Ge4TeSe3 (R-3m)

This crystal was built from GeTe (R-3m) by replacing 75% of the Te by Se in an ordered pattern.

How was it computed?
We optimised the atoms and lattice with plane-wave rVV10 in our DFT code, keeping the symmetry. We then ran the hybrid HSE06 (our DFT code) on the result.

Computing times, on virtual CPUs of a shared AMD EPYC server
Method | k-points | One run
rVV10 (our DFT code) | 5×5×5 | 45 s on 2 CPUs
r2SCAN+rVV10 (VASP) | 5×5×5 | not given
HSE06 (our DFT code) | 5×5×5 | 53 s on 16 CPUs
One run is the wall time to compute the 16-atom cell from scratch, at fixed geometry with those k-points, plus any analysis of its bands, orbitals and charges, which differs between methods.

Spin-orbit coupling is left out of the properties listed below, though the crystal holds Te. The geometry comes from the rVV10 functional, which tends to make lattice constants too large, by up to about 3%.

Where are the atoms?
The crystal is trigonal (R-3m). Its primitive cell in POSCAR format:
Ge4TeSe3
1.0
3.9227 6.7942 0
7.8453 0 0
0 -4.5295 -7.9894
Ge Se Te
8 6 2
Direct
0.7586 0.1168 0.634
0.7586 0.6246 0.634
0.2543 0.1229 0.6314
0.2509 0.6246 0.634
0.2414 0.8832 0.366
0.2414 0.3754 0.366
0.7457 0.8771 0.3686
0.7491 0.3754 0.366
0.2003 0.9001 0.8002
0.2003 0.3996 0.8002
0.6998 0.9001 0.8002
0.7997 0.0999 0.1998
0.7997 0.6004 0.1998
0.3002 0.0999 0.1998
0.7204 0.3898 0.8306
0.2796 0.6102 0.1694

What does the calculation predict?
Band gap (eV): rVV10 gives 0.00, HSE06 gives 0.24
Formation energy (eV/atom): rVV10 gives −0.208
Volume per atom (Å³): rVV10 gives 26.62
Bulk modulus (GPa): rVV10 gives 29
Shear modulus (GPa): rVV10 gives 18

It has no band gap in rVV10.

What has been measured?
A sample of this composition has been made, with a cell that fits R3m (Shekhawat et al., 2021).

What is known of its stability?
The polar vibrations of monochalcogenides of Ge, Sn or Pb are sensitive to the pseudopotential, the basis and, with a narrow gap or none, the k-mesh. Under one functional, two programs can differ on them by tens of cm⁻¹, and even on whether the cell is stable, so a difference between methods needn't come from the functional. At 0 K, rVV10 finds no imaginary vibration at the zone centre. Its rVV10 energy of mixing from GeTe and GeSe in the R-3m structure is +5 meV/atom.